MgCdRh8Zn4Ge2 (I4/mmm)

MgCdRh8Zn4Ge2 was derived from MgRh4Zn2Ge (P4/mmm) by replacing 50% of the Mg by Cd in an ordered pattern.

We optimised the atoms and lattice with plane-wave r2SCAN in our DFT code, keeping the symmetry. For comparison we relaxed it with the hybrid HSE06 (our DFT code), PBEsol (our DFT code) and the machine-learned potential PET-OMat-S.

Computing times, on virtual CPUs of a shared AMD EPYC server
Method | k-points | One run
r2SCAN (our DFT code) | 6×6×6 | 1.8 min on 1 CPU
r2SCAN (GPAW) | 6×6×6 | not given
PBEsol (our DFT code) | 6×6×6 | 66 s on 1 CPU
r2SCAN (our DFT code, second run) | 6×6×6 | 64 s on 1 CPU
HSE06 (our DFT code) | 6×6×6 | 51 s on 12 CPUs
HSE12s (our DFT code) | 6×6×6 | 58 s on 12 CPUs
PET-OMat-S | n/a | under 1 s on 1 CPU
One run is the wall time to compute the 16-atom cell from scratch, at fixed geometry with those k-points, plus any analysis of its bands, orbitals and charges, which differs between methods.

HSE06 tends to make a metal's bands too wide and its moments too large, so a GGA is often nearer to measurement. The density of states is a broadened average over interpolated bands, and can be 20% or more from the value at the Fermi level itself.

Property | r2SCAN | HSE06 | PBEsol | PET-OMat-S
Formation energy (eV/atom) | −0.509 | −0.664 | −0.476 | −0.458
Volume per atom (Å³) | 13.87 | 13.86 | 13.71 | 14.36
Bulk modulus (GPa) | n/a | n/a | 190 | 160
Density of states within 0.4 eV of E_F (states/eV per atom) | 0.32 | 0.26 | 0.35 | n/a
Shear modulus (GPa) | n/a | n/a | 85 | 75
Debye temperature from elasticity (K) | n/a | n/a | 399 | 376

It has no band gap in r2SCAN, and the states at the Fermi level are mainly Rh d. It has none in HSE06 or HSE12s either.

At 0 K, PBEsol finds no imaginary vibration at the zone centre.

{"space_group": "I4/mmm (No. 139)", "abc_angstrom": [6.024, 6.024, 12.233], "angles": [90, 90, 90], "sites": [["Cd", "2a", 0, 0, 0], ["Mg", "2b", 0, 0, 0.5], ["Zn", "4e", 0, 0, 0.2493], ["Zn", "4c", 0, 0.5, 0], ["Ge", "4d", 0, 0.5, 0.25], ["Rh", "16m", 0.2523, 0.2523, 0.1326]]}